Relaxed structures: Ga2O3

The amount of Ge in Ga2O3 was varied, by putting it in place of one Ga atom (4-fold site) in cells of 30, 20 and 10 atoms. In each cell the atoms and the lattice relaxed.

Ge substituting for Ga (4-fold site) in Ga2O3 (C2/m), 8.33% Ge, relaxed in PBE (VASP):
30
Lattice="-1.4032 -3.0972 5.7419 -4.8925 -1.5476 -5.7586 6.2947 -4.6435 0.0182" pbc="T T T"
O 0.972 -4.644 -4.264
Ga -3.31 -3.102 -3.931
O -1.387 -3.091 -3.207
O 2.815 -6.19 -2.49
O -3.484 -4.64 -2.502
Ga -1.535 -4.666 -1.819
Ga -1.541 -1.548 -1.813
O 0.412 -7.74 -1.493
O 0.406 -4.636 -1.46
Ga 1.415 -6.189 -1.181
Ga -4.881 -4.649 -1.191
Ga 1.436 -3.097 -1.177
O -1.899 -6.182 -0.62
O 4.415 -4.646 -0.641
O -1.899 -3.101 -0.566
O 1.865 -6.185 0.635
O -4.437 -4.655 0.626
O 1.906 -3.093 0.638
Ga -1.439 -6.195 1.185
Ga 4.857 -4.639 1.174
Ge -1.424 -3.097 1.174
O -0.444 -4.588 1.466
O -0.446 -1.602 1.45
Ga 1.515 -7.738 1.8
Ga 1.59 -4.639 1.816
O -2.762 -3.1 2.428
O 3.507 -4.65 2.515
O 1.413 -6.2 3.239
Ga 3.345 -6.169 3.97
O -0.994 -4.655 4.261

Ge substituting for Ga (4-fold site) in Ga2O3 (C2/m), 12.5% Ge, relaxed in PBE (VASP):
20
Lattice="0.0002 -6.1949 -0.0056 6.3256 1.5485 0.0151 -1.4133 -3.0921 5.7534" pbc="T T T"
O 1.863 -3.096 0.639
O 1.894 -0.002 0.635
Ge 4.897 -4.65 1.189
Ga 4.856 -1.546 1.183
O 5.877 -3.136 1.475
O 5.885 0.037 1.483
Ga 1.559 -4.651 1.807
Ga 1.582 -1.545 1.827
O 3.545 -4.645 2.475
O 3.514 -1.547 2.545
O 1.413 -3.099 3.25
O 1.416 -6.185 3.254
Ga 3.369 -6.187 3.953
Ga 3.368 -3.094 3.952
O -0.996 -7.742 4.265
O -1 -4.637 4.264
Ga 0.012 -6.187 4.569
Ga 0.022 -3.095 4.568
O 3.028 -4.64 5.115
O 3.021 -7.738 5.179

Ge substituting for Ga (4-fold site) in Ga2O3 (C2/m), 25% Ge, relaxed in PBE (VASP):
10
Lattice="0 3.0961 0 -1.487 0 5.8607 6.3377 -1.548 -0.0634" pbc="T T T"
O 1.886 0 0.637
Ge 4.82 1.548 1.12
O 5.894 0 1.422
Ga 1.541 1.548 1.843
O 3.463 1.548 2.573
O 1.354 0 3.298
Ga 3.334 0 3.953
O -1.029 1.548 4.348
Ga -0.018 0 4.653
O 3.009 1.548 5.141
